Crystal record: TiCuAl (P3m1)

This crystal was built from TiCoAl (P3m1; itself made from Al by substitution) by replacing Co by Cu.

Method
We optimised the atoms and lattice with plane-wave PBE in VASP, keeping the symmetry. For comparison we relaxed it with the machine-learned potential PET-OMat-S and PBEsol (GPAW).

Computing times, on virtual CPUs of a shared server
Method | k-points | One run
PBE (VASP) | 15×15×6 | not given
PBEsol (GPAW) | 15×15×6 | 1.7 min on 2 CPUs
revTPSS (VASP) | 15×15×6 | not given
HSE06 (VASP) | 8×8×3 | not given
PET-OMat-S | n/a | under 1 s on 1 CPU
One run is the wall time to compute the 3-atom cell from scratch, at fixed geometry with those k-points, plus any analysis of its bands, orbitals and charges, which differs between methods.

Structure
data_TiCuAl
_symmetry_space_group_name_H-M 'P3m1'
_symmetry_Int_Tables_number 156
_cell_length_a 2.779
_cell_length_b 2.779
_cell_length_c 6.73
_cell_angle_alpha 90
_cell_angle_beta 90
_cell_angle_gamma 120
loop_
_atom_site_label
_atom_site_fract_x
_atom_site_fract_y
_atom_site_fract_z
Al1 0.6667 0.3333 0.6543
Ti1 0 0 0.0053
Cu1 0.3333 0.6667 0.3403

Properties
Property | PBE | PET-OMat-S | PBEsol
Formation energy (eV/atom) | −0.072 | −0.086 | n/a
Volume per atom (Å³) | 15.00 | 14.90 | 14.43
Bulk modulus (GPa) | 105 | 97 | n/a
Shear modulus (GPa) | 46 | 31 | n/a
Debye temperature from elasticity (K) | 406 | 334 | n/a
Highest TO phonon at Γ (cm⁻¹) | 286 | 291 | n/a

It has no band gap in PBE.

Stability
At 0 K, PBE finds no imaginary vibration at the zone centre.